Relaxed structures: YNbO4

In YNbO4, one Y atom in 4 was replaced by Ca or Lu. All runs used one cell of 24 atoms, in which the atoms and the lattice relaxed.

Ca substituting for Y in YNbO4 (P2/c), 1 in 4, spin-polarized, relaxed in PBEsol (VASP):
24
Lattice="4.8361 0 5.0538 -5.0807 5.4164 0.2438 -5.0807 -5.4164 0.2438" pbc="T T T"
O -2.562 2.29 0.408
O -7.572 2.277 0.586
Nb -1.329 1.101 1.159
Ca -3.861 -1.411 1.265
Y -3.861 4.014 1.265
Nb -6.392 1.101 1.371
O -5.159 2.29 2.122
O -5.23 -3.139 2.189
O -0.175 -0.334 2.515
O -2.54 0.329 2.461
O -7.683 0.301 2.627
O -5.294 -0.249 2.799
O -2.67 3.141 3.043
O -2.637 -2.333 3.061
Y 1.095 1.406 3.663
Nb -1.442 -1.126 3.792
Nb -1.442 4.331 3.792
Y -3.98 1.406 3.921
O -0.248 -2.333 4.523
O -0.215 3.141 4.541
O 2.409 -0.249 4.785
O -2.71 -0.334 5.07
O -0.345 0.329 5.123
O -0.283 -5.115 5.201

Lu substituting for Y in YNbO4 (P2/c), 1 in 4, relaxed in PBEsol (VASP):
24
Lattice="4.7937 0 4.9874 -5.0628 5.3672 0.2658 -5.0628 -5.3672 0.2658" pbc="T T T"
O -2.526 2.285 0.373
O -7.615 2.284 0.689
Nb -1.326 1.091 1.139
Lu -3.852 -1.394 1.273
Y -3.852 3.974 1.273
Nb -6.378 1.091 1.406
O -5.152 -3.083 2.122
O -5.178 2.285 2.172
O -2.599 0.303 2.4
O -0.197 -0.3 2.491
O -5.244 -0.336 2.737
O -7.635 0.307 2.695
O -2.688 -2.252 2.998
O -2.662 3.08 3.013
Y 1.072 1.393 3.628
Nb -1.455 -1.097 3.766
Nb -1.455 4.276 3.766
Y -3.983 1.393 3.905
O -0.222 -2.252 4.535
O -0.249 3.08 4.52
O 2.333 -0.336 4.796
O -2.713 -0.3 5.042
O -0.338 -5.061 5.104
O -0.312 0.303 5.133
